Relaxed structures: BaMg

The outermost plane of Ba on both faces of a (101) film of BaMg was replaced by Ca, Sr or La. The film has 8 atoms in its cell. They relaxed, at the in-plane lattice that an earlier step gave it.

A (101) film of BaMg, about 12 Å thick, relaxed in PBEsol:
8
Lattice="4.2946 0 0 0 6.0448 0 0 0 22.0661" pbc="T T F"
Ba 2.147 3.125 6.322
Mg 0 0.103 6.886
Mg 0 3.119 9.195
Ba 2.147 0.097 9.684
Ba 2.147 3.121 12.382
Mg 0 0.098 12.871
Mg 0 3.115 15.18
Ba 2.147 0.093 15.744

A (101) film of BaMg, about 12 Å thick, relaxed in r2SCAN:
8
Lattice="4.2946 0 0 0 6.0448 0 0 0 22.0661" pbc="T T F"
Ba 2.147 3.128 6.09
Mg 0 0.106 6.811
Mg 0 3.119 9.016
Ba 2.147 0.097 9.686
Ba 2.147 3.121 12.38
Mg 0 0.099 13.05
Mg 0 3.112 15.255
Ba 2.147 0.089 15.976

A (101) film of BaMg, about 12 Å thick, with Ca for the outermost Ba, relaxed in PBEsol:
8
Lattice="4.2946 0 0 0 6.0448 0 0 0 22.3745" pbc="T T F"
Ca 2.147 3.122 6.926
Mg 0 0.1 7.017
Mg 0 3.12 9.462
Ba 2.147 0.098 9.8
Ba 2.147 3.12 12.575
Mg 0 0.098 12.912
Ca 2.147 0.095 15.448
Mg 0 3.117 15.357

A (101) film of BaMg, about 12 Å thick, with Ca for the outermost Ba, relaxed in r2SCAN:
8
Lattice="4.2946 0 0 0 6.0448 0 0 0 22.3745" pbc="T T F"
Ca 2.147 3.124 6.757
Mg 0 0.102 6.931
Mg 0 3.12 9.299
Ba 2.147 0.098 9.8
Ba 2.147 3.12 12.574
Mg 0 0.098 13.076
Mg 0 3.116 15.444
Ca 2.147 0.094 15.617

A (101) film of BaMg, about 12 Å thick, with Sr for the outermost Ba, relaxed in PBEsol:
8
Lattice="4.2946 0 0 0 6.0448 0 0 0 22.3745" pbc="T T F"
Sr 2.147 3.124 6.701
Mg 0 0.102 7.015
Mg 0 3.12 9.435
Ba 2.147 0.098 9.803
Ba 2.147 3.12 12.571
Mg 0 0.098 12.94
Mg 0 3.116 15.36
Sr 2.147 0.094 15.674

A (101) film of BaMg, about 12 Å thick, with Sr for the outermost Ba, relaxed in r2SCAN:
8
Lattice="4.2946 0 0 0 6.0448 0 0 0 22.3745" pbc="T T F"
Sr 2.147 3.124 6.514
Mg 0 0.101 6.935
Mg 0 3.12 9.266
Ba 2.147 0.098 9.803
Ba 2.147 3.12 12.571
Mg 0 0.098 13.109
Mg 0 3.116 15.44
Sr 2.147 0.094 15.86

A (101) film of BaMg, about 12 Å thick, with La for the outermost Ba, relaxed in PBEsol:
8
Lattice="4.2946 0 0 0 6.0448 0 0 0 22.3745" pbc="T T F"
Mg 0 0.097 6.849
La 2.147 3.119 7.018
Mg 0 3.12 9.552
Ba 2.147 0.097 9.709
Ba 2.147 3.121 12.665
Mg 0 0.098 12.823
La 2.147 0.098 15.356
Mg 0 3.121 15.526

A (101) film of BaMg, about 12 Å thick, with La for the outermost Ba, relaxed in r2SCAN:
8
Lattice="4.2946 0 0 0 6.0448 0 0 0 22.3745" pbc="T T F"
Mg 0 0.094 6.773
La 2.147 3.117 6.846
Mg 0 3.119 9.401
Ba 2.147 0.097 9.724
Ba 2.147 3.121 12.651
Mg 0 0.099 12.974
La 2.147 0.101 15.529
Mg 0 3.124 15.601
